Relaxed structures: ZrNb2MoS8

In ZrNb2MoS8, every Zr atom was replaced by Ti or Hf. Each began in the structure of ZrNb2MoS8, and the atoms and the lattice relaxed within its symmetry.

ZrNb2MoS8 (Imm2), relaxed in rev-vdW-DF2 (VASP):
{"group": "Imm2", "cell": {"a": 3.326, "b": 24.241, "c": 5.818}, "sites": [["Mo", "2b", 0, 0.5, 0.3335], ["Nb", "4d", 0, 0.2501, 0.6679], ["S", "4d", 0, 0.0634, 0.6828], ["S", "4d", 0, 0.1856, 0.3357], ["S", "4d", 0, 0.3144, 0.335], ["S", "4d", 0, 0.4335, 0.6506], ["Zr", "2a", 0, 0, 0.3227]]}

TiNb2MoS8 (Imm2), relaxed in rev-vdW-DF2 (VASP):
{"group": "Imm2", "cell": {"a": 3.269, "b": 24.164, "c": 5.719}, "sites": [["Mo", "2b", 0, 0.5, 0.3343], ["Nb", "4d", 0, 0.25, 0.6658], ["S", "4d", 0, 0.0629, 0.6712], ["S", "4d", 0, 0.1847, 0.3332], ["S", "4d", 0, 0.3154, 0.3335], ["S", "4d", 0, 0.4369, 0.6652], ["Ti", "2a", 0, 0, 0.3279]]}

HfNb2MoS8 (Imm2), relaxed in rev-vdW-DF2 (VASP):
{"group": "Imm2", "cell": {"a": 3.315, "b": 24.268, "c": 5.804}, "sites": [["Hf", "2a", 0, 0, 0.327], ["Mo", "2b", 0, 0.5, 0.3319], ["Nb", "4d", 0, 0.2501, 0.6667], ["S", "4d", 0, 0.0635, 0.6813], ["S", "4d", 0, 0.1856, 0.3344], ["S", "4d", 0, 0.3144, 0.3339], ["S", "4d", 0, 0.4344, 0.6542]]}

TiNb2MoS8 (Imm2), held on the lattice of ZrNb2MoS8, relaxed in r2SCAN+D3(BJ) (VASP):
{"group": "Imm2", "cell": {"a": 3.333, "b": 24.341, "c": 5.832}, "sites": [["Mo", "2b", 0, 0.5, 0.6662], ["Nb", "4d", 0, 0.25, 0.3343], ["S", "4d", 0, 0.0613, 0.327], ["S", "4d", 0, 0.1865, 0.6671], ["S", "4d", 0, 0.3136, 0.6668], ["S", "4d", 0, 0.4386, 0.3359], ["Ti", "2a", 0, 0, 0.6716]]}

TiNb2MoS8 (Imm2), held on the lattice of ZrNb2MoS8, relaxed in rev-vdW-DF2 (VASP):
{"group": "Imm2", "cell": {"a": 3.326, "b": 24.241, "c": 5.818}, "sites": [["Mo", "2b", 0, 0.5, 0.3331], ["Nb", "4d", 0, 0.25, 0.6661], ["S", "4d", 0, 0.0622, 0.6721], ["S", "4d", 0, 0.1856, 0.3333], ["S", "4d", 0, 0.3145, 0.3337], ["S", "4d", 0, 0.4379, 0.6639], ["Ti", "2a", 0, 0, 0.3289]]}
